Relaxed structures: TaIrRhZn

In TaIrRhZn, every Ir atom was replaced by Ni, Cu or Pt. Each began in the structure of TaIrRhZn, and the atoms and the lattice relaxed within its symmetry.

TaIrRhZn (I-4m2), relaxed in LDA (VASP):
{"group": "I-4m2", "cell": {"a": 4.04, "c": 6.991}, "sites": [["Ir", "2c", 0, 0.5, 0.25], ["Rh", "2d", 0, 0.5, 0.75], ["Ta", "2a", 0, 0, 0], ["Zn", "2b", 0, 0, 0.5]]}

TaIrRhZn (I-4m2), relaxed in r2SCAN+rVV10 (our DFT code):
{"group": "I-4m2", "cell": {"a": 4.087, "c": 6.961}, "sites": [["Ir", "2c", 0, 0.5, 0.25], ["Rh", "2d", 0, 0.5, 0.75], ["Ta", "2a", 0, 0, 0], ["Zn", "2b", 0, 0, 0.5]]}

TaNiRhZn (I-4m2), relaxed in LDA (VASP):
{"group": "I-4m2", "cell": {"a": 3.824, "c": 7.233}, "sites": [["Ni", "2c", 0, 0.5, 0.25], ["Rh", "2d", 0, 0.5, 0.75], ["Ta", "2a", 0, 0, 0], ["Zn", "2b", 0, 0, 0.5]]}

TaCuRhZn (I-4m2), relaxed in PBEsol (our DFT code) (doubtful: two programs disagree under PBEsol):
{"group": "I-4m2", "cell": {"a": 3.974, "c": 7.073}, "sites": [["Cu", "2c", 0, 0.5, 0.25], ["Rh", "2d", 0, 0.5, 0.75], ["Ta", "2a", 0, 0, 0], ["Zn", "2b", 0, 0, 0.5]]}

TaCuRhZn (I-4m2), relaxed in LDA (VASP) (doubtful: it relaxed to a cell whose proportions differ from the given one's by over 8%):
{"group": "I-4m2", "cell": {"a": 3.918, "c": 7.114}, "sites": [["Cu", "2c", 0, 0.5, 0.25], ["Rh", "2d", 0, 0.5, 0.75], ["Ta", "2a", 0, 0, 0], ["Zn", "2b", 0, 0, 0.5]]}

TaCuRhZn (I-4m2), relaxed in r2SCAN+rVV10 (our DFT code):
{"group": "I-4m2", "cell": {"a": 4.048, "c": 6.858}, "sites": [["Cu", "2c", 0, 0.5, 0.25], ["Rh", "2d", 0, 0.5, 0.75], ["Ta", "2a", 0, 0, 0], ["Zn", "2b", 0, 0, 0.5]]}

TaPtRhZn (I-4m2), relaxed in LDA (VASP):
{"group": "I-4m2", "cell": {"a": 3.928, "c": 7.46}, "sites": [["Pt", "2c", 0, 0.5, 0.25], ["Rh", "2d", 0, 0.5, 0.75], ["Ta", "2a", 0, 0, 0], ["Zn", "2b", 0, 0, 0.5]]}

TaPtRhZn (I-4m2), relaxed in r2SCAN+rVV10 (our DFT code):
{"group": "I-4m2", "cell": {"a": 3.969, "c": 7.463}, "sites": [["Pt", "2c", 0, 0.5, 0.25], ["Rh", "2d", 0, 0.5, 0.75], ["Ta", "2a", 0, 0, 0], ["Zn", "2b", 0, 0, 0.5]]}

TaPtRhZn (I-4m2), relaxed in HSE06 (our DFT code):
{"group": "I-4m2", "cell": {"a": 3.993, "c": 7.43}, "sites": [["Pt", "2c", 0, 0.5, 0.25], ["Rh", "2d", 0, 0.5, 0.75], ["Ta", "2a", 0, 0, 0], ["Zn", "2b", 0, 0, 0.5]]}

TaNiRhZn (I-4m2), held on the lattice of TaIrRhZn, spin-polarized, relaxed in r2SCAN (our DFT code):
{"group": "I-4m2", "cell": {"a": 4.102, "c": 6.972}, "sites": [["Ni", "2c", 0, 0.5, 0.25], ["Rh", "2d", 0, 0.5, 0.75], ["Ta", "2a", 0, 0, 0], ["Zn", "2b", 0, 0, 0.5]]}

TaNiRhZn (I-4m2), held on the lattice of TaIrRhZn, spin-polarized, relaxed in PBEsol (our DFT code):
{"group": "I-4m2", "cell": {"a": 4.066, "c": 7.007}, "sites": [["Ni", "2c", 0, 0.5, 0.25], ["Rh", "2d", 0, 0.5, 0.75], ["Ta", "2a", 0, 0, 0], ["Zn", "2b", 0, 0, 0.5]]}

TaNiRhZn (I-4m2), held on the lattice of TaIrRhZn, spin-polarized, relaxed in LDA (VASP):
{"group": "I-4m2", "cell": {"a": 4.04, "c": 6.991}, "sites": [["Ni", "2c", 0, 0.5, 0.25], ["Rh", "2d", 0, 0.5, 0.75], ["Ta", "2a", 0, 0, 0], ["Zn", "2b", 0, 0, 0.5]]}

TaNiRhZn (I-4m2), held on the lattice of TaIrRhZn, spin-polarized, relaxed in r2SCAN+rVV10 (our DFT code):
{"group": "I-4m2", "cell": {"a": 4.087, "c": 6.961}, "sites": [["Ni", "2c", 0, 0.5, 0.25], ["Rh", "2d", 0, 0.5, 0.75], ["Ta", "2a", 0, 0, 0], ["Zn", "2b", 0, 0, 0.5]]}

TaNiRhZn (I-4m2), held on the lattice of TaIrRhZn, spin-polarized, relaxed in HSE06 (our DFT code):
{"group": "I-4m2", "cell": {"a": 4.108, "c": 6.933}, "sites": [["Ni", "2c", 0, 0.5, 0.25], ["Rh", "2d", 0, 0.5, 0.75], ["Ta", "2a", 0, 0, 0], ["Zn", "2b", 0, 0, 0.5]]}
